Relaxed structures: TiNi4Cu

In TiNi4Cu, one Ti atom in 4 was replaced by Mo or Hf. All runs used one cell of 24 atoms, in which the atoms and the lattice relaxed.

TiNi4Cu (F-43m), relaxed in vdW-DF3-opt1 (Quantum ESPRESSO):
{"group": "F-43m", "cell": {"a": 6.513}, "sites": [["Cu", "4c", 0.25, 0.25, 0.25], ["Ni", "16e", 0.1245, 0.1245, 0.6245], ["Ti", "4a", 0, 0, 0]]}

TiNi4Cu (F-43m), relaxed in r2SCAN+SOC (our DFT code):
{"group": "F-43m", "cell": {"a": 6.527}, "sites": [["Cu", "4c", 0.25, 0.25, 0.25], ["Ni", "16e", 0.1244, 0.1244, 0.6244], ["Ti", "4a", 0, 0, 0]]}

TiNi4Cu (F-43m), relaxed in HISS (our DFT code):
{"group": "F-43m", "cell": {"a": 6.505}, "sites": [["Cu", "4c", 0.25, 0.25, 0.25], ["Ni", "16e", 0.1245, 0.1245, 0.6245], ["Ti", "4a", 0, 0, 0]]}

Mo substituting for Ti in TiNi4Cu (F-43m), 1 in 4, relaxed in r2SCAN (our DFT code):
{"group": "P-43m", "cell": {"a": 6.522}, "sites": [["Cu", "4e", 0.2496, 0.2496, 0.2496], ["Mo", "1a", 0, 0, 0], ["Ni", "4e", 0.3754, 0.3754, 0.6246], ["Ni", "12i", 0.124, 0.124, 0.6257], ["Ti", "3c", 0, 0.5, 0.5]]}

Mo substituting for Ti in TiNi4Cu (F-43m), 1 in 4, relaxed in PBEsol (our DFT code):
{"group": "P-43m", "cell": {"a": 6.503}, "sites": [["Cu", "4e", 0.2495, 0.2495, 0.2495], ["Mo", "1a", 0, 0, 0], ["Ni", "4e", 0.3753, 0.3753, 0.6247], ["Ni", "12i", 0.124, 0.124, 0.6257], ["Ti", "3c", 0, 0.5, 0.5]]}

Mo substituting for Ti in TiNi4Cu (F-43m), 1 in 4, relaxed in vdW-DF3-opt1 (Quantum ESPRESSO):
{"group": "P-43m", "cell": {"a": 6.509}, "sites": [["Cu", "4e", 0.2496, 0.2496, 0.2496], ["Mo", "1a", 0, 0, 0], ["Ni", "4e", 0.3753, 0.3753, 0.6247], ["Ni", "12i", 0.1242, 0.1242, 0.6255], ["Ti", "3c", 0, 0.5, 0.5]]}

Mo substituting for Ti in TiNi4Cu (F-43m), 1 in 4, relaxed in r2SCAN+SOC (our DFT code):
{"group": "P-43m", "cell": {"a": 6.522}, "sites": [["Cu", "4e", 0.2496, 0.2496, 0.2496], ["Mo", "1a", 0, 0, 0], ["Ni", "4e", 0.3754, 0.3754, 0.6246], ["Ni", "12i", 0.124, 0.124, 0.6257], ["Ti", "3c", 0, 0.5, 0.5]]}

Mo substituting for Ti in TiNi4Cu (F-43m), 1 in 4, relaxed in HSE06 (our DFT code):
{"group": "P-43m", "cell": {"a": 6.524}, "sites": [["Cu", "4e", 0.2493, 0.2493, 0.2493], ["Mo", "1a", 0, 0, 0], ["Ni", "4e", 0.3752, 0.3752, 0.6248], ["Ni", "12i", 0.1242, 0.1242, 0.6258], ["Ti", "3c", 0, 0.5, 0.5]]}

Mo substituting for Ti in TiNi4Cu (F-43m), 1 in 4, relaxed in HISS (our DFT code):
{"group": "P-43m", "cell": {"a": 6.496}, "sites": [["Cu", "4e", 0.2493, 0.2493, 0.2493], ["Mo", "1a", 0, 0, 0], ["Ni", "4e", 0.3752, 0.3752, 0.6248], ["Ni", "12i", 0.1242, 0.1242, 0.6258], ["Ti", "3c", 0, 0.5, 0.5]]}

Hf substituting for Ti in TiNi4Cu (F-43m), 1 in 4, relaxed in r2SCAN (our DFT code):
{"group": "P-43m", "cell": {"a": 6.555}, "sites": [["Cu", "4e", 0.2527, 0.2527, 0.2527], ["Hf", "1a", 0, 0, 0], ["Ni", "4e", 0.376, 0.376, 0.624], ["Ni", "12i", 0.1258, 0.1258, 0.6219], ["Ti", "3c", 0, 0.5, 0.5]]}

Hf substituting for Ti in TiNi4Cu (F-43m), 1 in 4, relaxed in PBEsol (our DFT code):
{"group": "P-43m", "cell": {"a": 6.536}, "sites": [["Cu", "4e", 0.2528, 0.2528, 0.2528], ["Hf", "1a", 0, 0, 0], ["Ni", "4e", 0.3759, 0.3759, 0.6241], ["Ni", "12i", 0.1258, 0.1258, 0.622], ["Ti", "3c", 0, 0.5, 0.5]]}

Hf substituting for Ti in TiNi4Cu (F-43m), 1 in 4, relaxed in vdW-DF3-opt1 (Quantum ESPRESSO):
{"group": "P-43m", "cell": {"a": 6.54}, "sites": [["Cu", "4e", 0.2527, 0.2527, 0.2527], ["Hf", "1a", 0, 0, 0], ["Ni", "4e", 0.3759, 0.3759, 0.6241], ["Ni", "12i", 0.1258, 0.1258, 0.6221], ["Ti", "3c", 0, 0.5, 0.5]]}

Hf substituting for Ti in TiNi4Cu (F-43m), 1 in 4, relaxed in r2SCAN+SOC (our DFT code):
{"group": "P-43m", "cell": {"a": 6.555}, "sites": [["Cu", "4e", 0.2527, 0.2527, 0.2527], ["Hf", "1a", 0, 0, 0], ["Ni", "4e", 0.376, 0.376, 0.624], ["Ni", "12i", 0.1257, 0.1257, 0.6219], ["Ti", "3c", 0, 0.5, 0.5]]}

Hf substituting for Ti in TiNi4Cu (F-43m), 1 in 4, relaxed in HSE06 (our DFT code):
{"group": "P-43m", "cell": {"a": 6.563}, "sites": [["Cu", "4e", 0.2528, 0.2528, 0.2528], ["Hf", "1a", 0, 0, 0], ["Ni", "4e", 0.376, 0.376, 0.624], ["Ni", "12i", 0.126, 0.126, 0.6218], ["Ti", "3c", 0, 0.5, 0.5]]}

Hf substituting for Ti in TiNi4Cu (F-43m), 1 in 4, relaxed in HISS (our DFT code):
{"group": "P-43m", "cell": {"a": 6.537}, "sites": [["Cu", "4e", 0.2528, 0.2528, 0.2528], ["Hf", "1a", 0, 0, 0], ["Ni", "4e", 0.376, 0.376, 0.624], ["Ni", "12i", 0.126, 0.126, 0.6217], ["Ti", "3c", 0, 0.5, 0.5]]}
